Relaxed structures: Ti2Nb2CN3

A uniaxial stress strained Ti2Nb2CN3 along [010]. Positive strain is tensile. Indices refer to the conventional cell of the ordered crystal (Pmmm). On the tetragonal axes of the simpler crystal in which C and N aren't told apart, [010] is of the type <001>. The atoms and the rest of the lattice relaxed, so that the only stress is the imposed one.

Ti2Nb2CN3 (Pmmm), -1% uniaxial strain along [010], relaxed in PBEsol (VASP):
{"group": "Pmmm", "cell": {"a": 3.061, "b": 4.269, "c": 6.147}, "sites": [["C", "1d", 0.5, 0, 0.5], ["N", "1b", 0.5, 0, 0], ["N", "2r", 0, 0.5, 0.249], ["Nb", "2q", 0, 0, 0.2573], ["Ti", "1f", 0.5, 0.5, 0], ["Ti", "1h", 0.5, 0.5, 0.5]]}

Ti2Nb2CN3 (Pmmm), -0.5% uniaxial strain along [010], relaxed in PBEsol (VASP):
{"group": "Pmmm", "cell": {"a": 3.058, "b": 4.291, "c": 6.142}, "sites": [["C", "1d", 0.5, 0, 0.5], ["N", "1b", 0.5, 0, 0], ["N", "2r", 0, 0.5, 0.249], ["Nb", "2q", 0, 0, 0.2572], ["Ti", "1f", 0.5, 0.5, 0], ["Ti", "1h", 0.5, 0.5, 0.5]]}

Ti2Nb2CN3 (Pmmm), +0.5% uniaxial strain along [010], relaxed in PBEsol (VASP):
{"group": "Pmmm", "cell": {"a": 3.053, "b": 4.334, "c": 6.132}, "sites": [["C", "1d", 0.5, 0, 0.5], ["N", "1b", 0.5, 0, 0], ["N", "2r", 0, 0.5, 0.249], ["Nb", "2q", 0, 0, 0.2569], ["Ti", "1f", 0.5, 0.5, 0], ["Ti", "1h", 0.5, 0.5, 0.5]]}

Ti2Nb2CN3 (Pmmm), +1% uniaxial strain along [010], relaxed in PBEsol (VASP):
{"group": "Pmmm", "cell": {"a": 3.051, "b": 4.356, "c": 6.127}, "sites": [["C", "1d", 0.5, 0, 0.5], ["N", "1b", 0.5, 0, 0], ["N", "2r", 0, 0.5, 0.249], ["Nb", "2q", 0, 0, 0.2568], ["Ti", "1f", 0.5, 0.5, 0], ["Ti", "1h", 0.5, 0.5, 0.5]]}

Ti2Nb2CN3 (Pmmm), +1% uniaxial strain along [010], other dimensions held, relaxed in PBEsol (VASP):
{"group": "Pmmm", "cell": {"a": 3.056, "b": 4.356, "c": 6.137}, "sites": [["C", "1d", 0.5, 0, 0.5], ["N", "1b", 0.5, 0, 0], ["N", "2r", 0, 0.5, 0.249], ["Nb", "2q", 0, 0, 0.257], ["Ti", "1f", 0.5, 0.5, 0], ["Ti", "1h", 0.5, 0.5, 0.5]]}
